Trigonal CaYB2O6 from first principles

This crystal was built from BaScB2O6 (R-3) by replacing Sc by Y, then replacing Ba by Ca.

Method
The geometry is from r2SCAN (our DFT code, 500 eV cutoff) under symmetry constraints. Values from the hybrid HSE06 (our DFT code), PBEsol (our DFT code) and the machine-learned potential MACE-MPA-0 follow a separate relaxation.

Computing times, on virtual CPUs of a shared AMD EPYC server
Method | k-points | One run
r2SCAN (our DFT code) | 7×7×7 | 42 s on 1 CPU
PBEsol (our DFT code) | 7×7×7 | 28 s on 1 CPU
r2SCAN (our DFT code, second run) | 7×7×7 | 30 s on 1 CPU
rMS-RPBEl (VASP) | 7×7×7 | not given
HSE06 (our DFT code) | 7×7×7 | 40 s on 4 CPUs
HISS (our DFT code) | 7×7×7 | 48 s on 4 CPUs
MACE-MPA-0 | n/a | under 1 s on 1 CPU
One run is the wall time to compute the 10-atom cell from scratch, at fixed geometry with those k-points, plus any analysis of its bands, orbitals and charges, which differs between methods.

HSE06 tends to make a metal's bands too wide and its moments too large, so a GGA is often nearer to measurement. The density of states is a broadened average over interpolated bands, and can be 20% or more from the value at the Fermi level itself. A review of the runs doubts the density of states, as the average over energy may be far from the value at the Fermi level itself, and can even change the other way.

Structure
Trigonal, R-3 (No. 148, hexagonal axes), with a = 5.008 Å, c = 16.967 Å
B 6c (0, 0, 0.2478)
O 18f (0.0081, 0.2771, 0.2475)
Y 3b (0, 0, 1/2)
Ca 3a (0, 0, 0)

Properties
Property | r2SCAN | HSE06 | PBEsol | MACE-MPA-0
Formation energy (eV/atom) | −2.935 | −2.752 | −2.780 | −2.908
Volume per atom (Å³) | 12.28 | 12.36 | 12.15 | 12.89
Bulk modulus (GPa) | n/a | 99 | 100 | 88
Density of states at E_F (states/eV per atom) | 0.71 | 0.53 | 0.70 | n/a
Shear modulus (GPa) | n/a | 41 | 38 | 31
Debye temperature from elasticity (K) | n/a | 504 | 491 | 449
Highest phonon at Γ (cm⁻¹) | 1241 | 1259 | 1229 | 1072

It has no band gap in r2SCAN, and the states at the Fermi level are mainly O p. It has none in HSE06 or HISS either.

Stability
At 0 K, r2SCAN finds no imaginary vibration at the zone centre.